Ti2WCr3 (P4/mmm)

Ti2WCr3 was derived from Ti2WMn3 (P4/mmm) by replacing Mn by Cr.

r2SCAN: meta-GGA DFT (our DFT code), gave the structure
PBEsol: plane-wave DFT (our DFT code), relaxed for itself
PBEsol+SOC: plane-wave DFT (VASP), at the r2SCAN geometry

Computing times, on virtual CPUs of a shared AMD EPYC server
Method | k-points | One run
r2SCAN (our DFT code) | 12×12×4 | 85 s on 1 CPU
r2SCAN (VASP) | 12×12×4 | not given
PBEsol (our DFT code) | 12×12×4 | 57 s on 1 CPU
PBEsol+SOC (VASP) | 12×12×4 | not given
r2SCAN (our DFT code, second run) | 12×12×4 | 65 s on 1 CPU
PBEsol+DMFT (w2dynamics) | 14×14×4 | not given
One run is the wall time to compute the 6-atom cell from scratch, at fixed geometry with those k-points, plus any analysis of its bands, orbitals and charges, which differs between methods. DMFT's k-points and times are for primitive cells, which can have fewer atoms, and one run covers its bands and all the iterations of its loop.

r2SCAN tends to overstate a metal's moments. The density of states is a broadened average over interpolated bands, and can be 20% or more from the value at the Fermi level itself. The spins were started parallel, and another order may lie lower.

The crystal is tetragonal (P4/mmm). Its primitive cell in JSON:
{"lattice_angstrom": [[3.0416, 0.0, 0.0], [0.0, 3.0416, 0.0], [0.0, 0.0, 9.2583]], "species": ["Ti", "Ti", "Cr", "Cr", "Cr", "W"], "fractional": [[0.0, 0.0, 0.3291], [0.0, 0.0, 0.6709], [0.5, 0.5, 0.5], [0.5, 0.5, 0.1582], [0.5, 0.5, 0.8418], [0.0, 0.0, 0.0]]}

Property | r2SCAN | PBEsol | PBEsol+SOC
Formation energy (eV/atom) | 0.111 | 0.030 | n/a
Spin moment per atom (μB) | 0.59 | 0.15 | 0.24
Volume per atom (Å³) | 14.27 | 13.42 | n/a
Bulk modulus (GPa) | n/a | 186 | n/a
Density of states at E_F (states/eV per atom) | 0.92 | 1.25 | 1.21
Shear modulus (GPa) | n/a | 70 | n/a

It has no band gap in r2SCAN, and the states at the Fermi level are mainly Cr d and Ti d. The hybrid HSE06 in our DFT code has no result, as its electronic state failed the program's own checks. The hybrid HSEsol in our DFT code has no result, as its electronic state failed the program's own checks. Dynamical mean-field theory (PBEsol+DMFT in w2dynamics; U = 4.5 eV and J = 0.7 eV on Cr d; U = 3.7 eV and J = 0.57 eV on Ti d) describes the paramagnet at 600 K. Such results depend on U and J. The paramagnet is a metal whose quasiparticles are damped, so its mass enhancement is rough. It has a mass enhancement of 1.9 and unscreened d moments of up to 1.6 μB.

At 0 K, PBEsol finds no imaginary vibration at the zone centre. In r2SCAN it is unstable against its elements.